Relaxed structures: WO3

In strained WO3, one W atom in 8 was replaced by Nb, Mo or Ta. All runs used one cell of 32 atoms, in which the atoms and the lattice normal to the strained plane relaxed.

Nb substituting for W in WO3 (P4/nmm), under -1% of biaxial strain in the (001) plane, 1 in 8, relaxed in PBEsol (Quantum ESPRESSO):
{"group": "I4mm", "cell": {"a": 10.569, "c": 7.959}, "sites": [["Nb", "2a", 0, 0, 0.5437], ["O", "2a", 0, 0, 0.2579], ["O", "2a", 0, 0, 0.7688], ["O", "4b", 0, 0.5, 0.2555], ["O", "8c", 0.1255, 0.1255, 0.0049], ["O", "8c", 0.1277, 0.1277, 0.4993], ["O", "8c", 0.2487, 0.2487, 0.7412], ["O", "16e", 0.1239, 0.3747, 0.9978], ["W", "2a", 0, 0, 0.0369], ["W", "4b", 0, 0.5, 0.0347], ["W", "8c", 0.2497, 0.2497, 0.4622]]}

Mo substituting for W in WO3 (P4/nmm), under -1% of biaxial strain in the (001) plane, 1 in 8, relaxed in PBEsol (Quantum ESPRESSO):
{"group": "I4mm", "cell": {"a": 10.569, "c": 7.926}, "sites": [["Mo", "2a", 0, 0, 0.537], ["O", "2a", 0, 0, 0.2562], ["O", "2a", 0, 0, 0.7548], ["O", "4b", 0, 0.5, 0.2577], ["O", "8c", 0.1245, 0.1245, 0.5013], ["O", "8c", 0.125, 0.125, 0.9979], ["O", "8c", 0.249, 0.249, 0.2427], ["O", "16e", 0.1249, 0.3749, 0.5003], ["W", "2a", 0, 0, 0.0357], ["W", "4b", 0, 0.5, 0.0357], ["W", "8c", 0.2496, 0.2496, 0.4648]]}

Ta substituting for W in WO3 (P4/nmm), under -1% of biaxial strain in the (001) plane, 1 in 8, relaxed in PBEsol (Quantum ESPRESSO):
{"group": "I4mm", "cell": {"a": 10.569, "c": 7.934}, "sites": [["O", "2a", 0, 0, 0.4795], ["O", "2a", 0, 0, 0.9914], ["O", "4b", 0, 0.5, 0.4942], ["O", "8c", 0.1256, 0.1256, 0.2438], ["O", "8c", 0.1278, 0.1278, 0.7518], ["O", "8c", 0.248, 0.248, 0.5091], ["O", "16e", 0.1239, 0.3747, 0.2521], ["Ta", "2a", 0, 0, 0.7095], ["W", "2a", 0, 0, 0.2147], ["W", "4b", 0, 0.5, 0.2158], ["W", "8c", 0.2499, 0.2499, 0.7872]]}
